Nb2PdSi2 (Immm)

Nb2PdSi2 was built from Ti2PdSi2 (Immm) by replacing Ti by Nb.

The geometry is from r2SCAN (our DFT code, 500 eV cutoff) under symmetry constraints. Single-point runs followed with RPA@r2SCAN (VASP). Values from the hybrid HSE06 (our DFT code) and PBEsol (our DFT code) follow a separate relaxation.

Computing times, on virtual CPUs of a shared AMD EPYC server
Method | k-points | One run
r2SCAN (our DFT code) | 11×11×11 | 74 s on 1 CPU
PBEsol (our DFT code) | 11×11×11 | 57 s on 1 CPU
MS1 (VASP) | 11×11×11 | not given
r2SCAN+SOC (our DFT code) | 11×11×11 | 85 s on 2 CPUs
HSE06 (our DFT code) | 9×9×9 | 1.7 min on 6 CPUs
HSE03 (our DFT code) | 9×9×9 | 93 s on 6 CPUs
RPA@r2SCAN (VASP) | n/a | not given
One run is the wall time to compute the 5-atom cell from scratch, at fixed geometry with those k-points, plus any analysis of its bands, orbitals and charges, which differs between methods. The RPA's time for a cell covers about twenty starts of its program, on the primitive cell and several k-meshes, which count as one run.

The RPA's numerical error is about 5 meV per atom in a crystal with a clear gap and 15 in one without, or at times three times that, so it doesn't resolve smaller differences. HSE06 tends to make a metal's bands too wide and its moments too large, so a GGA is often nearer to measurement. The density of states is a broadened average over interpolated bands, and can be 20% or more from the value at the Fermi level itself.

Property | Method and value
Formation energy (eV/atom) | r2SCAN gives −0.702, HSE06 gives −0.798, PBEsol gives −0.738, RPA@r2SCAN gives −0.657
Volume per atom (Å³) | r2SCAN gives 15.21, HSE06 gives 15.07, PBEsol gives 15.00
Bulk modulus (GPa) | HSE06 gives 212, PBEsol gives 209
Density of states at E_F (states/eV per atom) | r2SCAN gives 0.31, HSE06 gives 0.23, PBEsol gives 0.34
Shear modulus (GPa) | HSE06 gives 113, PBEsol gives 113
Debye temperature from elasticity (K) | HSE06 gives 515, PBEsol gives 514
Highest phonon at Γ (cm⁻¹) | r2SCAN gives 488, PBEsol gives 494

It has no band gap in r2SCAN, and the states at the Fermi level are mainly Nb d. It has none in HSE06 or HSE03 either.

At 0 K, r2SCAN finds no imaginary vibration at the zone centre.

The crystal is orthorhombic, Immm (No. 71), with a = 3.770 Å, b = 5.224 Å, c = 7.724 Å. Its sites are Si 4g (0, 0.277, 0); Nb 4i (0, 0, 0.302); Pd 2b (1/2, 0, 0).